Relaxed structures: NiGe

Films of NiGe with (11-20) faces were cut to different thicknesses. Each has the bulk's composition, and bare surfaces. The in-plane lattice was held at the bulk's, and all atoms relaxed.

NiGe (R-3m), relaxed in PBEsol (Quantum ESPRESSO):
{"group": "R-3m", "cell": {"a": 2.809, "c": 11.21}, "sites": [["Ge", "3b", 0, 0, 0.5], ["Ni", "3a", 0, 0, 0]]}

The (11-20) surface of NiGe (R-3m), 5.6 Å film, relaxed in PBEsol (Quantum ESPRESSO):
8
Lattice="4.0734 0.0012 0 -1.9382 4.4624 0 0 0 17.2182" pbc="T T F"
Ge 2.037 0.001 6.497
Ni -0.969 2.231 6.827
Ni 0 0 7.813
Ge 1.068 2.232 7.893
Ge 2.037 0.001 9.325
Ni -0.969 2.231 9.405
Ni 0 0 10.391
Ge 1.068 2.232 10.721

The (11-20) surface of NiGe (R-3m), 7.0 Å film, relaxed in PBEsol (Quantum ESPRESSO):
10
Lattice="4.0734 0.0012 0 -1.9382 4.4624 0 0 0 18.6243" pbc="T T F"
Ge 2.037 0.001 6.44
Ni -0.969 2.231 6.8
Ge 1.068 2.232 7.843
Ni 0 0 7.911
Ge 2.037 0.001 9.312
Ni -0.969 2.231 9.312
Ni 0 0 10.714
Ge 1.068 2.232 10.781
Ni -0.969 2.231 11.824
Ge 2.037 0.001 12.184

The (11-20) surface of NiGe (R-3m), 8.4 Å film, relaxed in PBEsol (Quantum ESPRESSO):
12
Lattice="4.0734 0.0012 0 -1.9382 4.4624 0 0 0 20.0304" pbc="T T F"
Ge 2.037 0.001 6.446
Ni -0.969 2.231 6.802
Ge 1.068 2.232 7.809
Ni 0 0 7.983
Ge 2.037 0.001 9.305
Ni -0.969 2.231 9.357
Ni 0 0 10.673
Ge 1.068 2.232 10.726
Ni -0.969 2.231 12.047
Ge 2.037 0.001 12.222
Ni 0 0 13.229
Ge 1.068 2.232 13.585

The (11-20) surface of NiGe (R-3m), 9.8 Å film, relaxed in PBEsol (Quantum ESPRESSO):
14
Lattice="4.0734 0.0012 0 -1.9382 4.4624 0 0 0 21.4364" pbc="T T F"
Ge 2.037 0.001 6.443
Ni -0.969 2.231 6.821
Ge 1.068 2.232 7.82
Ni 0 0 7.995
Ge 2.037 0.001 9.271
Ni -0.969 2.231 9.403
Ni 0 0 10.718
Ge 1.068 2.232 10.718
Ni -0.969 2.231 12.034
Ge 2.037 0.001 12.165
Ni 0 0 13.442
Ge 1.068 2.232 13.617
Ni -0.969 2.231 14.615
Ge 2.037 0.001 14.994
